Relaxed structures: Li2BrCl

The Cl and Br atoms of Li2BrCl were arranged in different patterns on the sites that they share. All patterns used one cell of 16 atoms with 8 of these sites, and the atoms and the lattice relaxed.

Li2BrCl (P4/mmm), relaxed in r2SCAN (VASP):
{"group": "P4/mmm", "cell": {"a": 3.74, "c": 5.271}, "sites": [["Br", "1c", 0.5, 0.5, 0], ["Cl", "1b", 0, 0, 0.5], ["Li", "1a", 0, 0, 0], ["Li", "1d", 0.5, 0.5, 0.5]]}

Li2BrCl (Imma), relaxed in r2SCAN (VASP):
{"group": "Imma", "cell": {"a": 7.467, "b": 10.572, "c": 7.468}, "sites": [["Br", "4a", 0, 0, 0], ["Br", "4d", 0.25, 0.25, 0.75], ["Cl", "4b", 0, 0, 0.5], ["Cl", "4c", 0.25, 0.25, 0.25], ["Li", "4e", 0, 0.25, 0.0061], ["Li", "4e", 0, 0.25, 0.4891], ["Li", "8g", 0.25, 0.0041, 0.25]]}

Li2BrCl (Imma), relaxed in PBEsol (VASP):
{"group": "Imma", "cell": {"a": 7.419, "b": 10.494, "c": 7.416}, "sites": [["Br", "4a", 0, 0, 0], ["Br", "4d", 0.25, 0.25, 0.75], ["Cl", "4b", 0, 0, 0.5], ["Cl", "4c", 0.25, 0.25, 0.25], ["Li", "4e", 0, 0.25, 0.0094], ["Li", "4e", 0, 0.25, 0.4915], ["Li", "8g", 0.25, 0.0047, 0.25]]}

Li2BrCl (Fd-3m), relaxed in r2SCAN (VASP):
{"group": "Fd-3m", "origin": 2, "cell": {"a": 10.563}, "sites": [["Br", "16c", 0, 0, 0], ["Cl", "16d", 0, 0, 0.5], ["Li", "32e", 0.0041, 0.0041, 0.7459]]}

Li2BrCl (Fd-3m), relaxed in PBEsol (VASP):
{"group": "Fd-3m", "origin": 2, "cell": {"a": 10.484}, "sites": [["Br", "16c", 0, 0, 0], ["Cl", "16d", 0, 0, 0.5], ["Li", "32e", 0.0045, 0.0045, 0.7455]]}

Li2BrCl (R-3m), relaxed in r2SCAN (VASP):
{"group": "R-3m", "cell": {"a": 3.737, "c": 18.273}, "sites": [["Br", "3b", 0, 0, 0.5], ["Cl", "3a", 0, 0, 0], ["Li", "6c", 0, 0, 0.2541]]}
